Au3Mg2Zn (P-3m1)

Au3Mg2Zn was built from AuZn (Pm-3m) by replacing 66.7% of the Zn by Mg in an ordered pattern.

PBEsol: plane-wave DFT (VASP), gave the structure
SevenNet-l3i5: machine-learned potential, relaxed for itself

Computing times, on virtual CPUs of a shared server
Method | k-points | One run
PBEsol (VASP) | 9×9×6 | 46 s on 1 CPU
SevenNet-l3i5 | n/a | under 1 s on 1 CPU
One run is the wall time to compute the 6-atom cell from scratch, at fixed geometry with those k-points, plus any analysis of its bands, orbitals and charges, which differs between methods.

PBEsol: This metal's shear constants change too much with the k-mesh or smearing to give. The plasma energy is the unscreened one, from the bands' slopes on the Fermi surface, which was sampled on a fine grid of its own, and not on the k-mesh. It is not the plasmon's energy, which is shifted by transitions between bands. Among metals that have been measured, Drude fits to optical data mostly come within 10% of such values for simple and noble metals. They are up to about 40% lower for transition metals and their compounds, and lower still for strongly correlated ones. The mean over directions is a root mean square. Spin-orbit coupling can matter with Au: in tests on metals with 5d elements, it lowered the plasma energy by 5% typically and 17% at most. The product ρλ of resistivity and mean free path follows from the Fermi surface alone, which was sampled on a fine grid of its own, and not on the k-mesh. It assumes one mean free path λ for all electrons, and gives neither ρ nor λ by itself. The smaller it is, the less resistivity a thin film's or wire's surfaces add. As a guide to real films it is rough: among metals that have been measured, fits to resistivity against thickness match it for some, and are larger for most, at times tenfold. The mean over directions is a harmonic one. Spin-orbit coupling can matter with Au: in tests on W and Pt, it raised ρλ by 10 to 25%.

The crystal is trigonal (P-3m1). Its primitive cell in fractional coordinates:
a, b, c = 4.535, 4.535, 5.568 Å; α, β, γ = 90°, 90°, 60°
Zn 0.3333 0.3333 0.8333
Mg 0.6667 0.6667 0.1623
Mg 0 0 0.5044
Au 0 0 0.9972
Au 0.3333 0.3333 0.3333
Au 0.6667 0.6667 0.6694

Property | PBEsol | SevenNet-l3i5
Formation energy (eV/atom) | −0.480 | −0.494
Volume per atom (Å³) | 16.53 | 17.44
Drude plasma energy (mean over directions), in eV | 8.30 | n/a
Resistivity times mean free path, ρλ (mean over directions), in 10⁻¹⁶ Ω m² | 9.38 | n/a

It has no band gap in PBEsol.

At 0 K, SevenNet-l3i5 finds almost no stiffness against one strain. Its PBEsol energy of mixing from AuZn and AuMg in the Pm-3m structure is −4 meV/atom.